Relaxed structures from a DFT study of Al on C's site in SiC (F-43m)

They can include metastable forms and reference structures, such as a clean host or a free molecule. Learned potentials proposed many of the starting structures, and made any amorphous part.

A periodic cell (AlC71Si72, charge +4, atomic moments summing to 0.4 μB), relaxed in r2SCAN:
144
Lattice="-8.7134 -6.535 6.535 -8.7134 -6.535 -6.535 8.7134 -6.535 6.535" pbc="T T T"
C -9.793 -7.611 -5.422
Si -6.389 -6.85 -4.199
C -5.478 -5.433 -3.299
C -7.66 -7.668 -3.234
Si -10.891 -8.713 -2.18
Si -6.527 -8.766 -2.132
Si -4.323 -6.577 -2.141
C -5.449 -11.981 -1.084
C -11.98 -9.808 -1.09
C -7.634 -9.818 -1.075
C -3.273 -9.804 -1.093
C -9.809 -7.632 -1.079
C -5.454 -7.626 -1.089
C -3.274 -5.44 -1.097
Si -8.716 -13.066 0.006
Si -4.367 -13.07 0.002
Si -10.871 -10.889 -0.011
Si -6.538 -10.901 0.011
Si -2.214 -10.894 -0.002
Si -8.716 -8.719 0.009
Si -4.359 -8.724 0.008
Si -0.003 -8.703 -0.003
Si -6.535 -6.546 0.023
Si -2.177 -6.541 -0.001
Si -4.35 -4.359 0.015
Si -2.192 -2.194 -0.014
C -5.447 -14.157 1.089
C -11.963 -11.993 1.078
C -7.627 -11.982 1.091
C -3.274 -11.984 1.092
C -9.803 -9.806 1.093
C -5.449 -9.807 1.088
C -1.129 -9.785 1.074
C -7.626 -7.631 1.092
C -3.277 -7.619 1.081
C 1.076 -7.606 1.079
C -5.445 -5.444 1.089
C -1.091 -5.445 1.075
C -3.261 -3.263 1.092
C 1.087 -3.274 1.09
Al 1.965 -11.069 1.964
Si -10.87 -13.08 2.181
Si -6.537 -13.064 2.174
Si -2.223 -13.08 2.188
Si -12.938 -10.884 2.169
Si -8.711 -10.895 2.179
Si -4.369 -10.893 2.182
Si -10.876 -8.708 2.173
Si -6.534 -8.72 2.173
Si -2.219 -8.685 2.193
Si 2.18 -8.571 2.181
Si -8.711 -6.538 2.172
Si -4.358 -6.534 2.174
Si -0.014 -6.517 2.178
Si -2.169 -4.361 2.166
Si 2.173 -4.367 2.184
Si -0.012 -2.219 2.178
Si -0.3 -10.809 2.333
C -3.245 -5.454 3.243
C -11.982 -14.16 3.264
C -7.629 -14.15 3.255
C -3.28 -14.17 3.272
C -9.801 -11.983 3.27
C -5.449 -11.984 3.267
C -1.174 -12.018 3.339
C -11.967 -9.794 3.281
C -7.619 -9.803 3.268
C -3.277 -9.804 3.273
C 1.1 -9.801 3.266
C -9.798 -7.622 3.27
C -5.444 -7.633 3.257
C -1.089 -7.628 3.262
C 3.279 -7.606 3.285
C 1.083 -5.448 3.27
C -1.096 -3.274 3.268
C 3.266 -3.274 3.271
Si -6.525 -15.216 4.314
Si -8.721 -8.732 4.336
Si -6.527 -6.544 4.313
Si -4.307 -4.348 4.299
Si -10.886 -15.257 4.362
Si -8.71 -13.071 4.355
Si -4.364 -13.067 4.355
Si -0.02 -13.078 4.392
Si -10.874 -10.898 4.361
Si -6.534 -10.897 4.352
Si -2.239 -10.883 4.409
Si -4.365 -8.714 4.358
Si -0.032 -8.681 4.39
Si 4.361 -8.708 4.363
Si -2.176 -6.533 4.356
Si 2.17 -6.518 4.371
Si -0.005 -4.362 4.359
Si 4.354 -4.366 4.364
Si 2.168 -10.884 4.491
C -7.643 -16.314 5.4
C -9.802 -14.165 5.446
C -5.454 -14.162 5.447
C -7.623 -11.98 5.44
C -9.796 -9.8 5.448
C -5.449 -9.807 5.444
C -1.092 -9.809 5.448
C -3.262 -7.631 5.443
C 1.09 -7.626 5.448
C 5.447 -7.622 5.448
C -5.377 -5.481 5.364
C -1.089 -5.45 5.444
C -9.793 -18.494 5.456
C -3.294 -11.99 5.471
C 1.076 -11.993 5.466
C 3.278 -9.792 5.461
C -7.601 -7.612 5.454
Si -6.391 -17.341 6.234
Si -8.842 -6.663 6.404
Si -4.327 -15.216 6.503
Si -6.535 -13.053 6.524
Si -2.183 -13.07 6.54
Si -8.709 -10.901 6.529
Si -4.372 -10.896 6.544
Si -6.54 -8.753 6.526
Si -2.176 -8.711 6.54
Si -4.327 -6.541 6.518
Si -0.014 -10.889 6.556
Si 2.171 -8.703 6.554
C -5.448 -16.336 7.635
C -3.271 -14.163 7.633
C -5.452 -11.983 7.633
C -1.094 -11.987 7.628
C -3.261 -9.815 7.618
C 1.086 -9.804 7.625
C -5.421 -7.662 7.595
C -1.088 -7.627 7.624
Si -4.349 -13.056 8.713
Si -2.174 -10.898 8.713
Si 2.178 -10.889 8.706
Si -4.317 -8.762 8.731
Si 0 -8.712 8.711
Si 4.352 -8.711 8.707
C -3.263 -11.976 9.808
C 1.09 -11.983 9.796
C -1.094 -9.803 9.797
C 3.271 -9.803 9.794
Si -2.193 -13.084 10.875
Si -0.003 -10.892 10.856

A periodic cell (AlC35Si36, charge +5), relaxed in HSE06:
72
Lattice="0 -4.3567 8.7134 8.7134 0 4.3567 -4.3567 8.7134 0" pbc="T T T"
C -1.09 3.271 1.082
Si -2.209 4.366 2.211
Si 2.163 4.398 2.195
Si 0.018 6.516 2.217
Si -0.16 2.339 2.338
Si 2.335 -0.149 2.517
C 1.045 -1.103 3.314
C -1.091 1.083 3.274
C 3.286 1.134 3.319
C 1.1 3.274 3.266
C -1.105 5.458 3.275
C 3.253 5.462 3.288
C 1.073 7.639 3.277
Si 4.018 8.557 4.201
Si -0.019 0.02 4.401
Si 4.387 0.009 4.409
Si 2.167 2.208 4.398
Si 6.491 2.201 4.375
Si 4.33 4.35 4.367
Si -0.015 4.378 4.37
Si -2.181 6.518 4.396
Si 2.126 6.504 4.361
C 1.07 1.118 5.449
C -1.09 3.268 5.442
C -3.301 5.458 5.444
C 3.254 -1.079 5.46
C 5.441 1.109 5.472
C 3.255 3.281 5.46
C 1.07 5.441 5.462
C 5.42 5.432 5.467
C 3.217 7.607 5.487
Si -2.197 4.363 6.406
Si -0.02 -2.159 6.523
Si 4.383 -2.132 6.517
Si 2.181 0.063 6.509
Si -0.007 2.191 6.549
Si 4.342 2.2 6.548
Si 2.184 4.367 6.542
Si 6.5 0.02 6.556
Si 4.34 6.519 6.552
C 5.43 -1.077 7.645
C 1.049 -1.038 7.604
C -1.093 1.091 7.626
C 3.26 1.102 7.635
C 1.094 3.269 7.623
C 5.433 3.275 7.64
C 3.251 5.459 7.633
C -3.274 3.298 7.658
C -1.121 5.452 7.652
Si 2.342 -1.831 8.551
Si 6.544 -2.153 8.718
Si -0.01 0.032 8.731
Si 4.38 0.055 8.713
Si -2.195 2.044 8.728
Si 2.18 2.186 8.719
Si 6.507 2.199 8.729
Si 0.134 4.371 8.718
Si 4.328 4.363 8.706
Al -2.352 4.535 8.891
C 5.447 -3.234 9.813
C 7.611 -1.072 9.816
C 3.285 -1.035 9.848
C 1.074 1.111 9.808
C 5.449 1.114 9.836
C -1.119 3.299 9.805
C 3.256 3.282 9.816
Si 4.37 -2.157 10.91
Si 6.523 -0.003 10.907
Si 4.307 2.156 10.868
Si 2.142 4.358 10.87
C 7.575 -3.222 11.968
C 5.43 -1.073 11.996

A periodic cell (AlC35Si36, charge +4, net moment 1 μB), relaxed in HSE06:
72
Lattice="0 -4.3567 8.7134 8.7134 0 4.3567 -4.3567 8.7134 0" pbc="T T T"
C -1.146 3.283 1.062
Al 1.943 1.982 1.948
Si -2.229 4.369 2.181
Si 0.023 6.489 2.175
Si 2.33 -0.34 2.325
Si -0.321 2.266 2.323
C 3.219 1.088 3.215
C 1.096 3.256 3.248
C 1.046 -1.143 3.283
C -1.185 1.042 3.321
C -1.097 5.429 3.255
C 3.274 5.454 3.273
C 1.079 7.617 3.25
Si 6.508 2.165 4.35
Si 2.166 6.525 4.34
Si -0.029 -0.016 4.368
Si 4.371 -0.038 4.367
Si 4.349 4.343 4.352
Si -0.028 4.36 4.365
Si -2.182 6.48 4.386
Si 2.161 2.179 4.468
C 3.256 -1.1 5.425
C 1.06 1.075 5.439
C 5.42 1.082 5.429
C -1.097 3.242 5.428
C 3.27 3.261 5.447
C -3.284 5.416 5.444
C 1.111 5.431 5.409
C 5.421 5.44 5.432
C 3.266 7.635 5.458
Si -0.016 -2.194 6.499
Si 2.178 0.011 6.504
Si 6.488 -0.017 6.532
Si -0.02 2.167 6.539
Si 4.35 2.17 6.539
Si -2.18 4.33 6.499
Si 2.172 4.347 6.531
Si 0.037 6.525 6.479
Si 4.33 6.495 6.523
C -1.028 5.395 7.532
C 1.06 -1.085 7.572
C 5.424 -1.111 7.614
C -1.099 1.065 7.614
C 3.255 1.072 7.614
C 1.085 3.25 7.606
C -3.253 3.27 7.632
C 5.43 3.255 7.621
C 3.253 5.43 7.611
Si 2.328 -2.098 8.394
Si 6.539 -2.189 8.687
Si -0.011 -0.011 8.699
Si 4.363 0.01 8.682
Si -2.191 2.13 8.696
Si 2.178 2.178 8.688
Si 6.474 2.172 8.746
Si 0.022 4.337 8.686
Si 4.338 4.343 8.7
C 5.457 -3.289 9.778
C 3.251 -1.111 9.805
C 7.607 -1.109 9.791
C 1.083 1.08 9.773
C 5.413 1.07 9.825
C -1.068 3.213 9.757
C 3.26 3.253 9.794
Si 4.471 -2.186 10.868
Si 6.534 -0.014 10.882
Si 2.18 0.115 10.882
Si 4.34 2.168 10.873
Si 2.174 4.33 10.865
C 7.623 -3.261 11.983
C 5.442 -1.097 11.979
Si 4.228 4.229 12.941

A periodic cell (AlC35Si36, charge +3, net moment 2 μB), relaxed in HSE06:
72
Lattice="0 -4.3567 8.7134 8.7134 0 4.3567 -4.3567 8.7134 0" pbc="T T T"
C -1.173 3.313 1.053
Al 1.905 1.893 1.9
Si -2.233 4.381 2.181
Si 0.029 6.486 2.176
Si 2.284 -0.319 2.286
Si -0.322 2.271 2.269
C 3.254 1.085 3.248
C 1.1 3.237 3.233
C 1.055 -1.176 3.315
C -1.174 1.053 3.31
C -1.091 5.423 3.26
C 3.272 5.448 3.272
C 1.088 7.615 3.256
Si 6.502 2.173 4.348
Si 2.174 6.529 4.344
Si -0.019 -0.017 4.356
Si 4.367 -0.028 4.361
Si 2.176 2.174 4.444
Si -0.019 4.348 4.357
Si 4.35 4.348 4.355
Si -2.181 6.479 4.389
C 3.261 -1.101 5.428
C 1.067 1.087 5.426
C 5.43 1.081 5.436
C -1.095 3.243 5.429
C 3.271 3.262 5.447
C 1.112 5.429 5.411
C 5.415 5.449 5.436
C -3.28 5.411 5.454
C 3.274 7.642 5.464
Si -0.018 -2.186 6.493
Si 2.178 0.021 6.489
Si 6.493 -0.013 6.536
Si -0.016 2.168 6.533
Si 4.354 2.169 6.539
Si -2.179 4.33 6.508
Si 2.172 4.345 6.533
Si 0.03 6.523 6.484
Si 4.331 6.503 6.538
C 1.052 -1.051 7.536
C -1.04 5.404 7.544
C 5.425 -1.112 7.615
C -1.101 1.072 7.606
C 3.257 1.073 7.614
C -3.253 3.275 7.645
C 1.084 3.251 7.609
C 5.43 3.259 7.623
C 3.249 5.427 7.616
Si 2.272 -2.089 8.391
Si 6.532 -2.191 8.691
Si -0.013 -0.003 8.692
Si 4.355 -0.001 8.688
Si -2.182 2.136 8.704
Si 2.177 2.174 8.694
Si 6.481 2.173 8.741
Si 0.011 4.332 8.698
Si 4.34 4.344 8.707
C 5.457 -3.291 9.786
C 3.249 -1.129 9.804
C 7.602 -1.103 9.784
C 1.094 1.067 9.777
C 5.411 1.075 9.823
C -1.042 3.182 9.77
C 3.261 3.254 9.799
Si 4.454 -2.196 10.878
Si 6.53 -0.011 10.879
Si 2.184 0.081 10.878
Si 4.341 2.172 10.883
Si 2.179 4.332 10.877
C 7.629 -3.253 11.988
C 5.437 -1.093 11.974
Si 4.266 4.275 12.984

A periodic cell (AlC35Si36, charge +2, net moment 3 μB), relaxed in HSE06:
72
Lattice="0 -4.3567 8.7134 8.7134 0 4.3567 -4.3567 8.7134 0" pbc="T T T"
Al 1.095 1.088 1.095
C -1.135 3.32 1.078
Si -2.223 4.399 2.189
Si 0.036 6.49 2.181
Si 2.405 -0.226 2.405
Si -0.222 2.408 2.398
C 1.078 -1.133 3.318
C -1.128 1.088 3.315
C 3.318 1.1 3.312
C 1.104 3.316 3.308
C -1.091 5.445 3.277
C 3.265 5.44 3.264
C 1.091 7.615 3.265
Si 2.153 6.494 4.348
Si 0 0.008 4.379
Si 4.403 -0.002 4.392
Si 2.185 2.191 4.371
Si 6.517 2.185 4.357
Si -0.008 4.383 4.398
Si 4.353 4.356 4.354
Si -2.175 6.5 4.403
C 3.277 -1.087 5.447
C 1.086 1.112 5.43
C 3.274 3.272 5.447
C 5.425 5.462 5.444
C 5.464 1.099 5.464
C -1.093 3.271 5.452
C -3.276 5.428 5.464
C 1.099 5.441 5.451
C 3.221 7.586 5.456
Si -0.006 -2.177 6.516
Si 2.189 0.046 6.494
Si 6.529 0.009 6.542
Si -0.003 2.185 6.537
Si 4.361 2.191 6.537
Si -2.186 4.351 6.529
Si 2.186 4.353 6.541
Si 0.043 6.545 6.51
Si 4.346 6.524 6.54
C 5.452 -1.084 7.622
C 1.078 -1.041 7.572
C -1.09 1.091 7.62
C 3.275 1.094 7.616
C -3.265 3.22 7.585
C 1.09 3.264 7.619
C 5.442 3.276 7.632
C -1.051 5.437 7.578
C 3.264 5.446 7.629
Si 2.397 -1.952 8.486
Si 6.537 -2.174 8.709
Si 0.001 0.021 8.708
Si 4.394 0.033 8.698
Si -2.184 2.158 8.713
Si 2.18 2.176 8.702
Si 0.014 4.353 8.703
Si 4.345 4.357 8.717
Si 6.501 2.195 8.753
C 5.43 -3.264 9.781
C 7.62 -1.087 9.801
C 3.316 -1.049 9.809
C 1.107 1.071 9.794
C 5.447 1.087 9.81
C -1.045 3.218 9.79
C 3.259 3.26 9.798
Si 2.139 4.348 10.848
Si 4.38 -2.178 10.887
Si 2.186 0.008 10.885
Si 6.538 -0.001 10.896
Si 4.34 2.141 10.858
C 7.571 -3.256 11.933
C 5.445 -1.085 11.981
Si 4.132 4.142 12.849

A periodic cell (AlC35Si36, charge +1, net moment 2 μB), relaxed in HSE06:
72
Lattice="0 -4.3567 8.7134 8.7134 0 4.3567 -4.3567 8.7134 0" pbc="T T T"
Al 1.092 1.135 1.1
C -1.154 3.334 1.088
Si -2.221 4.398 2.187
Si 0.039 6.488 2.179
Si 2.412 -0.228 2.394
Si -0.231 2.353 2.391
C 1.077 -1.128 3.315
C 3.318 1.103 3.307
C 1.094 3.321 3.314
C -1.092 5.448 3.277
C 3.264 5.441 3.264
C 1.092 7.618 3.264
C -1.173 1.086 3.358
Si 2.157 6.497 4.344
Si -0.011 0.012 4.377
Si 4.401 0.001 4.39
Si 2.178 2.196 4.362
Si 6.521 2.194 4.365
Si -0.005 4.379 4.39
Si 4.353 4.36 4.355
Si -2.173 6.506 4.4
C 3.28 -1.084 5.443
C 1.088 1.112 5.426
C 3.276 3.271 5.445
C 1.109 5.444 5.439
C 5.419 5.47 5.446
C 5.464 1.101 5.465
C -1.093 3.27 5.451
C -3.274 5.431 5.465
C 3.214 7.588 5.458
Si 0.001 -2.173 6.525
Si 2.186 0.039 6.499
Si -0.001 2.183 6.533
Si 4.361 2.192 6.54
Si -2.173 4.354 6.53
Si 2.186 4.355 6.535
Si 0.051 6.541 6.499
Si 4.342 6.531 6.54
Si 6.527 0.012 6.555
C -1.007 5.432 7.536
C 5.448 -1.085 7.622
C 1.087 -1.04 7.567
C -1.087 1.089 7.62
C 3.277 1.094 7.615
C -3.264 3.223 7.587
C 1.097 3.259 7.616
C 5.437 3.28 7.635
C 3.262 5.448 7.63
Si 2.406 -2.011 8.493
Si 6.534 -2.171 8.709
Si 0.002 0.005 8.711
Si 4.389 0.03 8.704
Si -2.182 2.159 8.713
Si 2.183 2.172 8.702
Si 0.015 4.353 8.69
Si 4.345 4.359 8.719
Si 6.492 2.192 8.762
C 5.429 -3.265 9.78
C 7.618 -1.09 9.805
C 3.33 -1.042 9.802
C 1.11 1.066 9.793
C 5.436 1.092 9.821
C -1.035 3.211 9.787
C 3.257 3.263 9.8
Si 4.375 -2.17 10.882
Si 2.186 -0.008 10.884
Si 6.534 0.001 10.896
Si 4.337 2.145 10.866
Si 2.14 4.352 10.851
C 7.572 -3.253 11.937
C 5.445 -1.085 11.982
Si 4.133 4.145 12.858

A periodic cell (AlC35Si36, net moment 1 μB), relaxed in HSE06:
72
Lattice="0 -4.3567 8.7134 8.7134 0 4.3567 -4.3567 8.7134 0" pbc="T T T"
Al 1.134 1.104 1.125
C -1.173 3.349 1.074
Si -2.225 4.403 2.183
Si 0.039 6.482 2.176
Si -0.232 2.345 2.34
Si 2.368 -0.202 2.37
C -1.163 1.087 3.349
C 3.346 1.085 3.335
C 1.092 3.308 3.295
C -1.09 5.438 3.278
C 3.261 5.437 3.259
C 1.096 7.611 3.264
C 1.083 -1.167 3.352
Si 2.187 2.185 4.343
Si 2.164 6.501 4.345
Si -0.003 0.002 4.364
Si 4.403 -0.003 4.391
Si 6.514 2.195 4.356
Si -0.002 4.367 4.378
Si 4.35 4.361 4.353
Si -2.177 6.494 4.405
C 3.282 -1.091 5.445
C 1.089 1.118 5.41
C -1.095 3.267 5.447
C 3.272 3.27 5.441
C 1.108 5.441 5.434
C 5.411 5.473 5.447
C 5.473 1.095 5.47
C -3.277 5.416 5.475
C 3.219 7.594 5.457
Si -0.008 -2.17 6.516
Si 2.183 0.045 6.482
Si -0.003 2.18 6.525
Si 4.362 2.188 6.534
Si -2.178 4.347 6.536
Si 2.183 4.352 6.532
Si 0.042 6.533 6.502
Si 4.347 6.541 6.55
Si 6.534 0.012 6.555
C 1.078 -1.014 7.529
C -1.019 5.431 7.538
C 5.446 -1.089 7.618
C -1.096 1.092 7.612
C 3.275 1.093 7.608
C -3.272 3.227 7.596
C 1.092 3.257 7.613
C 5.434 3.279 7.631
C 3.256 5.445 7.628
Si 2.343 -2.015 8.478
Si 6.525 -2.175 8.707
Si -0.002 0.007 8.699
Si 4.379 0.02 8.701
Si -2.18 2.168 8.722
Si 2.179 2.167 8.699
Si -0.006 4.342 8.695
Si 4.344 4.357 8.719
Si 6.497 2.188 8.752
C 5.417 -3.271 9.773
C 3.319 -1.057 9.791
C 7.609 -1.088 9.796
C 1.116 1.055 9.789
C 5.429 1.094 9.814
C -1.014 3.181 9.797
C 3.252 3.26 9.796
Si 2.13 4.352 10.846
Si 4.357 -2.186 10.883
Si 2.186 -0.019 10.874
Si 6.526 0.002 10.89
Si 4.336 2.15 10.871
C 7.549 -3.249 11.913
C 5.434 -1.084 11.974
Si 4.135 4.194 12.865

A periodic cell (AlC35Si36, charge -1), relaxed in HSE06:
72
Lattice="0 -4.3567 8.7134 8.7134 0 4.3567 -4.3567 8.7134 0" pbc="T T T"
Al 1.093 1.089 1.093
C -1.161 3.349 1.084
Si -2.215 4.399 2.184
Si 0.031 6.489 2.178
Si -0.162 2.361 2.344
Si 2.351 -0.174 2.354
C 1.083 -1.161 3.349
C -1.147 1.094 3.339
C 3.347 1.094 3.339
C 1.1 3.347 3.334
C -1.092 5.443 3.284
C 3.265 5.44 3.264
C 1.092 7.608 3.265
Si 2.189 2.196 4.348
Si -0.001 0.006 4.36
Si 4.403 0.001 4.389
Si 6.536 2.189 4.356
Si -0.002 4.38 4.396
Si 4.356 4.367 4.356
Si -2.178 6.503 4.404
Si 2.161 6.499 4.356
C 3.283 -1.087 5.449
C 1.094 1.119 5.415
C 3.279 3.276 5.45
C 5.48 1.097 5.47
C -1.094 3.271 5.453
C -3.274 5.42 5.479
C 1.092 5.444 5.452
C 5.419 5.475 5.451
C 3.196 7.56 5.452
Si -0.009 -2.177 6.533
Si 2.184 0.04 6.491
Si 6.551 0.007 6.547
Si -0.002 2.183 6.526
Si 4.37 2.191 6.536
Si 2.18 4.357 6.538
Si 0.034 6.536 6.518
Si 4.341 6.544 6.545
Si -2.184 4.345 6.55
C 1.083 -1.014 7.54
C 5.453 -1.084 7.62
C -1.09 1.092 7.614
C 3.279 1.098 7.609
C -3.274 3.19 7.563
C 1.091 3.259 7.617
C 5.439 3.282 7.635
C -1.032 5.439 7.555
C 3.259 5.443 7.635
Si 2.341 -2.001 8.541
Si 6.526 -2.175 8.711
Si 0 0.005 8.703
Si 4.394 0.028 8.702
Si -2.184 2.175 8.711
Si 2.179 2.167 8.702
Si 6.513 2.187 8.746
Si -0.012 4.348 8.699
Si 4.346 4.357 8.726
C 5.413 -3.271 9.775
C 7.615 -1.089 9.8
C 3.345 -1.023 9.801
C 1.115 1.058 9.796
C 5.444 1.094 9.798
C -1.02 3.187 9.797
C 3.252 3.256 9.794
Si 4.36 -2.175 10.887
Si 2.193 -0.01 10.887
Si 6.532 0.006 10.888
Si 4.346 2.144 10.867
Si 2.135 4.353 10.853
C 7.542 -3.264 11.905
C 5.445 -1.08 11.981
Si 4.183 4.195 12.902

A periodic cell (AlC35Si36, charge +2, net moment 1 μB), relaxed in HSE06:
72
Lattice="0 -4.3567 8.7134 8.7134 0 4.3567 -4.3567 8.7134 0" pbc="T T T"
C -1.188 3.32 1.059
Al 1.814 1.825 1.811
Si -0.346 2.195 2.243
Si -2.23 4.381 2.181
Si 0.041 6.479 2.177
Si 2.309 -0.336 2.295
C 3.242 1.085 3.235
C 1.096 3.236 3.225
C 1.057 -1.177 3.317
C -1.217 1.047 3.349
C -1.09 5.426 3.261
C 3.271 5.454 3.273
C 1.093 7.619 3.258
Si 6.499 2.183 4.345
Si -0.008 4.338 4.341
Si 2.192 6.544 4.347
Si -0.027 -0.014 4.357
Si 4.365 -0.023 4.356
Si 8.68 0.018 4.353
Si 2.167 2.176 4.413
Si 4.347 4.352 4.353
Si -2.179 6.478 4.393
C 3.265 -1.099 5.425
C 1.069 1.087 5.42
C 5.429 1.083 5.436
C -1.093 3.243 5.427
C 3.268 3.258 5.439
C 1.126 5.435 5.396
C 5.412 5.454 5.439
C -3.278 5.411 5.459
C 3.28 7.659 5.469
Si -0.016 -2.18 6.502
Si 2.179 0.019 6.493
Si 6.489 -0.016 6.547
Si -0.013 2.166 6.529
Si 4.351 2.172 6.536
Si -2.168 4.327 6.513
Si 2.173 4.346 6.524
Si 0.042 6.52 6.473
Si 4.328 6.512 6.537
C 1.064 -1.054 7.534
C -0.998 5.395 7.506
C 5.419 -1.112 7.617
C -1.1 1.069 7.607
C 3.26 1.076 7.613
C 1.092 3.246 7.607
C 5.425 3.264 7.624
C 3.247 5.429 7.616
C -3.253 3.3 7.669
Si 2.286 -2.144 8.382
Si 6.527 -2.189 8.692
Si -0.01 -0.016 8.696
Si 4.347 -0.002 8.7
Si -2.182 2.142 8.704
Si 2.183 2.171 8.698
Si 0.016 4.331 8.691
Si 4.339 4.347 8.71
Si 6.472 2.173 8.751
C 5.453 -3.29 9.789
C 3.256 -1.119 9.799
C 7.599 -1.104 9.787
C 1.102 1.06 9.779
C 5.399 1.088 9.839
C -1.027 3.171 9.77
C 3.261 3.261 9.806
Si 4.425 -2.19 10.868
Si 6.522 -0.008 10.879
Si 2.189 0.057 10.878
Si 4.343 2.192 10.907
Si 2.186 4.344 10.889
C 7.63 -3.242 11.994
C 5.426 -1.093 11.97

A periodic cell (AlC35Si36, charge +5), relaxed in DD-RSH-CAM:
72
Lattice="0 -4.3567 8.7134 8.7134 0 4.3567 -4.3567 8.7134 0" pbc="T T T"
C -1.091 3.271 1.081
Si -2.21 4.366 2.212
Si 2.163 4.398 2.194
Si 0.018 6.515 2.217
Si -0.161 2.34 2.338
Si 2.335 -0.149 2.517
C 1.044 -1.103 3.314
C -1.092 1.082 3.275
C 3.287 1.135 3.32
C 1.101 3.275 3.267
C -1.106 5.458 3.275
C 3.253 5.462 3.289
C 1.073 7.639 3.277
Si 4.018 8.557 4.2
Si -0.019 0.02 4.401
Si 4.387 0.009 4.409
Si 2.167 2.208 4.398
Si 6.491 2.201 4.375
Si 4.33 4.35 4.367
Si -0.015 4.378 4.37
Si -2.181 6.518 4.396
Si 2.126 6.505 4.361
C 1.07 1.118 5.449
C -1.089 3.268 5.442
C -3.301 5.458 5.444
C 3.254 -1.079 5.46
C 5.441 1.11 5.472
C 3.255 3.281 5.46
C 1.07 5.441 5.462
C 5.42 5.432 5.467
C 3.216 7.606 5.488
Si -2.197 4.363 6.406
Si -0.019 -2.159 6.524
Si 4.383 -2.132 6.517
Si 2.181 0.063 6.509
Si -0.007 2.191 6.549
Si 4.342 2.2 6.548
Si 2.184 4.367 6.541
Si 6.5 0.021 6.556
Si 4.34 6.52 6.552
C 5.43 -1.077 7.646
C 1.048 -1.038 7.603
C -1.092 1.09 7.626
C 3.26 1.102 7.635
C 1.094 3.269 7.623
C 5.432 3.275 7.64
C 3.251 5.459 7.633
C -3.274 3.297 7.657
C -1.12 5.451 7.651
Si 2.342 -1.832 8.551
Si 6.544 -2.153 8.718
Si -0.01 0.032 8.731
Si 4.38 0.055 8.713
Si -2.195 2.044 8.728
Si 2.18 2.186 8.719
Si 6.506 2.2 8.729
Si 0.134 4.371 8.718
Si 4.328 4.363 8.706
Al -2.351 4.533 8.889
C 5.447 -3.234 9.813
C 7.611 -1.072 9.816
C 3.285 -1.034 9.849
C 1.075 1.111 9.807
C 5.449 1.114 9.836
C -1.118 3.297 9.804
C 3.256 3.282 9.816
Si 4.37 -2.157 10.91
Si 6.523 -0.003 10.907
Si 4.306 2.156 10.868
Si 2.142 4.358 10.87
C 7.574 -3.221 11.968
C 5.43 -1.073 11.996

A periodic cell (AlC35Si36, charge +4, net moment 1 μB), relaxed in DD-RSH-CAM:
72
Lattice="0 -4.3567 8.7134 8.7134 0 4.3567 -4.3567 8.7134 0" pbc="T T T"
C -1.147 3.284 1.061
Al 1.946 1.984 1.95
Si -2.229 4.369 2.181
Si 0.022 6.489 2.174
Si 2.33 -0.338 2.325
Si -0.322 2.268 2.324
C 3.22 1.089 3.217
C 1.097 3.256 3.249
C 1.079 7.617 3.25
C 1.045 -1.143 3.283
C -1.186 1.042 3.321
C -1.097 5.429 3.254
C 3.275 5.454 3.273
Si 6.508 2.165 4.35
Si 2.165 6.524 4.34
Si -0.028 -0.016 4.367
Si 4.371 -0.038 4.368
Si 4.349 4.343 4.352
Si -0.028 4.36 4.365
Si -2.182 6.48 4.386
Si 2.161 2.179 4.468
C 3.256 -1.101 5.425
C 1.06 1.075 5.439
C 5.42 1.082 5.429
C -1.097 3.241 5.428
C 3.271 3.261 5.447
C -3.284 5.416 5.444
C 1.111 5.431 5.409
C 5.421 5.44 5.432
C 3.265 7.634 5.459
Si -0.016 -2.195 6.498
Si 2.178 0.011 6.504
Si 6.488 -0.017 6.532
Si -0.02 2.168 6.539
Si 4.35 2.17 6.539
Si -2.18 4.33 6.499
Si 2.172 4.347 6.531
Si 0.036 6.525 6.479
Si 4.33 6.496 6.523
C -1.029 5.394 7.532
C 1.058 -1.085 7.571
C 5.424 -1.112 7.614
C -1.099 1.066 7.613
C 3.255 1.071 7.613
C -3.252 3.269 7.632
C 1.085 3.25 7.606
C 5.43 3.255 7.621
C 3.253 5.43 7.611
Si 2.329 -2.096 8.393
Si 6.539 -2.188 8.687
Si -0.011 -0.011 8.699
Si 4.363 0.01 8.681
Si -2.191 2.13 8.696
Si 2.177 2.178 8.688
Si 6.475 2.172 8.746
Si 0.021 4.337 8.686
Si 4.338 4.343 8.7
C 5.457 -3.289 9.777
C 3.252 -1.111 9.806
C 7.607 -1.109 9.791
C 1.083 1.08 9.772
C 5.413 1.07 9.825
C -1.067 3.212 9.756
C 3.26 3.253 9.793
Si 4.472 -2.187 10.868
Si 6.534 -0.014 10.882
Si 2.18 0.115 10.882
Si 4.34 2.168 10.872
Si 2.173 4.329 10.865
C 7.622 -3.26 11.982
C 5.443 -1.097 11.979
Si 4.228 4.228 12.94
